Computed properties of NiCu2Sn2 (P-6m2)

NiCu2Sn2 was built from PdCu2Sn2 (P3m1; itself made from Pd2AuSn2 by substitution) by replacing Pd by Ni.

Method
The DFT code relaxed the cell in r2SCAN, with the DFT code's soft PAW datasets, plane waves to 500 eV, Gaussian smearing of 0.1 eV. A copy was also relaxed with the hybrid HSE06, PBEsol and the machine-learned potential PET-OMat-S.

Computing times, on virtual CPUs of a shared AMD EPYC server
Method | k-points | One run
r2SCAN | 10×10×7 | 53 s on 1 CPU
PBEsol | 10×10×7 | 31 s on 1 CPU
r2SCAN+rVV10 | 10×10×7 | 98 s on 1 CPU
HSE06 | 8×8×6 | 2.1 min on 4 CPUs
HSE12s | 8×8×6 | 2.2 min on 4 CPUs
PET-OMat-S | n/a | under 1 s on 1 CPU
One run is the wall time to compute the 5-atom cell from scratch, at fixed geometry with those k-points, plus any analysis of its bands, orbitals and charges, which differs between methods.

The properties listed below are for a state with no moment on Ni. HSE06 tends to make a metal's bands too wide and its moments too large, so a GGA is often nearer to measurement. The density of states is a broadened average over interpolated bands, and can be 20% or more from the value at the Fermi level itself.

Structure
The crystal is hexagonal (P-6m2). Its primitive cell in extended XYZ format, in Å:
5
Lattice="4.2913 0 0 -2.1457 3.7164 0 0 0 5.0822" pbc="T T T"
Cu 2.146 1.239 2.529
Cu 2.146 1.239 0.012
Ni 0 0 3.812
Sn 0 0 1.271
Sn 0 2.478 3.812

Stability
At 0 K, r2SCAN finds no imaginary vibration at the zone centre.

Properties
Formation energy (eV/atom): r2SCAN gives −0.063, HSE06 gives −0.148, PBEsol gives −0.132, PET-OMat-S gives −0.113
Volume per atom (Å³): r2SCAN gives 16.21, HSE06 gives 16.36, PBEsol gives 15.99, PET-OMat-S gives 16.73
Bulk modulus (GPa): HSE06 gives 109, PBEsol gives 120, PET-OMat-S gives 105
Density of states at E_F (states/eV per atom): r2SCAN gives 0.24, HSE06 gives 0.19, PBEsol gives 0.26
Shear modulus (GPa): HSE06 gives 53, PET-OMat-S gives 45
Debye temperature from elasticity (K): HSE06 gives 324, PET-OMat-S gives 302

It has no band gap in r2SCAN, and the states at the Fermi level are mainly Sn p and Ni d. It has none in HSE06 or HSE12s either.